Co7Ge2Si2 (P3m1)

The starting structure is that of Co7Ge4 (P-6m2), with 1/2 of the Ge replaced by Si in one ordered arrangement.

Structure relaxed by LDA in a DFT program. Relaxed separately: the machine-learned potential PET-OMat-S.

Computing times, on virtual CPUs of a shared Intel Xeon (Granite Rapids) server
Method | k-points | One run
LDA | 10×10×4 | 1.8 min on 8 CPUs
PET-OMat-S | n/a | under 1 s on 1 CPU
One run is the wall time to compute the 11-atom cell from scratch, at fixed geometry with those k-points, plus any analysis of its bands, orbitals and charges, which differs between methods.

The density of states is a broadened average over interpolated bands, and can be 20% or more from the value at the Fermi level itself. The spins were started parallel, and another order may lie lower. The k-mesh alone can make changes of about 3% in the density of states, so its trend here is hardly resolved.

Property | Method and value
Formation energy (eV/atom) | LDA gives −0.310, PET-OMat-S gives −0.200
Spin moment per atom (μB) | LDA gives 0.10
Volume per atom (Å³) | LDA gives 11.09, PET-OMat-S gives 11.94
Bulk modulus (GPa) | PET-OMat-S gives 172
Density of states within 0.4 eV of E_F (states/eV per atom) | LDA gives 1.07

It has no band gap in LDA, and the states at the Fermi level are mainly Co d.

At 0 K, PET-OMat-S finds no imaginary vibration in a supercell of 44 atoms.

Trigonal, P3m1 (No. 156), with a = 3.824 Å, c = 9.637 Å
Si 1a (0, 0, 0.252), 1c (2/3, 1/3, 0.002)
Co 1b (1/3, 2/3, 0.885), 1b (1/3, 2/3, 0.367), 1b (1/3, 2/3, 0.119), 1b (1/3, 2/3, 0.629), 1a (0, 0, 0.495), 1c (2/3, 1/3, 0.771), 1c (2/3, 1/3, 0.233)
Ge 1a (0, 0, 0.748), 1c (2/3, 1/3, 0.500)